Relaxed structures: Ti2MoCu

Films of Ti2MoCu with (110) faces were cut to different thicknesses. Each has the bulk's composition, and bare surfaces. The in-plane lattice was held at the bulk's, and all atoms relaxed.

The (110) surface of Ti2MoCu (Fm-3m), 4.3 Å film, relaxed in r2SCAN:
8
Lattice="4.382 0 0 0 6.197 0 0 0 15.1744" pbc="T T F"
Cu 2.191 0 6.585
Ti 0 1.519 6.577
Mo 2.191 3.099 6.625
Ti 0 4.678 6.577
Mo 0 0 8.549
Ti 2.191 1.58 8.597
Cu 0 3.099 8.59
Ti 2.191 4.617 8.597

The (110) surface of Ti2MoCu (Fm-3m), 4.3 Å film, relaxed in PBEsol:
8
Lattice="4.349 0 0 0 6.1505 0 0 0 15.1744" pbc="T T F"
Cu 2.175 0 6.582
Ti 0 1.512 6.579
Mo 2.175 3.075 6.64
Ti 0 4.638 6.579
Mo 0 0 8.534
Ti 2.175 1.563 8.595
Cu 0 3.075 8.593
Ti 2.175 4.587 8.595

The (110) surface of Ti2MoCu (Fm-3m), 6.5 Å film, relaxed in r2SCAN:
12
Lattice="4.382 0 0 0 6.197 0 0 0 17.3489" pbc="T T F"
Mo 2.191 3.099 6.529
Ti 0 1.582 6.558
Ti 0 4.616 6.558
Cu 2.191 0 6.657
Mo 0 0 8.674
Ti 2.191 1.642 8.674
Cu 0 3.099 8.674
Ti 2.191 4.555 8.674
Cu 2.191 0 10.692
Ti 0 1.582 10.791
Mo 2.191 3.099 10.82
Ti 0 4.616 10.791

The (110) surface of Ti2MoCu (Fm-3m), 6.5 Å film, relaxed in PBEsol:
12
Lattice="4.349 0 0 0 6.1505 0 0 0 17.3489" pbc="T T F"
Ti 0 1.569 6.562
Mo 2.175 3.075 6.556
Ti 0 4.581 6.562
Cu 2.175 0 6.662
Mo 0 0 8.674
Ti 2.175 1.625 8.674
Cu 0 3.075 8.674
Ti 2.175 4.525 8.674
Cu 2.175 0 10.687
Ti 0 1.569 10.787
Mo 2.175 3.075 10.793
Ti 0 4.581 10.787

The (110) surface of Ti2MoCu (Fm-3m), 8.7 Å film, relaxed in r2SCAN:
16
Lattice="4.382 0 0 0 6.197 0 0 0 19.5233" pbc="T T F"
Ti 0 1.581 6.531
Ti 0 4.616 6.531
Cu 2.191 0 6.601
Mo 2.191 3.099 6.559
Mo 0 0 8.624
Ti 2.191 1.596 8.638
Ti 2.191 4.601 8.638
Cu 0 3.099 8.713
Cu 2.191 0 10.81
Ti 0 1.502 10.885
Mo 2.191 3.099 10.9
Ti 0 4.695 10.885
Cu 0 3.099 12.922
Mo 0 0 12.964
Ti 2.191 1.518 12.992
Ti 2.191 4.679 12.992

The (110) surface of Ti2MoCu (Fm-3m), 8.7 Å film, relaxed in PBEsol:
16
Lattice="4.349 0 0 0 6.1505 0 0 0 19.5233" pbc="T T F"
Cu 2.175 0 6.618
Ti 0 1.569 6.551
Mo 2.175 3.075 6.593
Ti 0 4.582 6.551
Mo 0 0 8.634
Ti 2.175 1.584 8.653
Cu 0 3.075 8.723
Ti 2.175 4.566 8.653
Cu 2.175 0 10.8
Ti 0 1.491 10.87
Mo 2.175 3.075 10.889
Ti 0 4.659 10.87
Mo 0 0 12.93
Cu 0 3.075 12.905
Ti 2.175 1.506 12.973
Ti 2.175 4.644 12.973
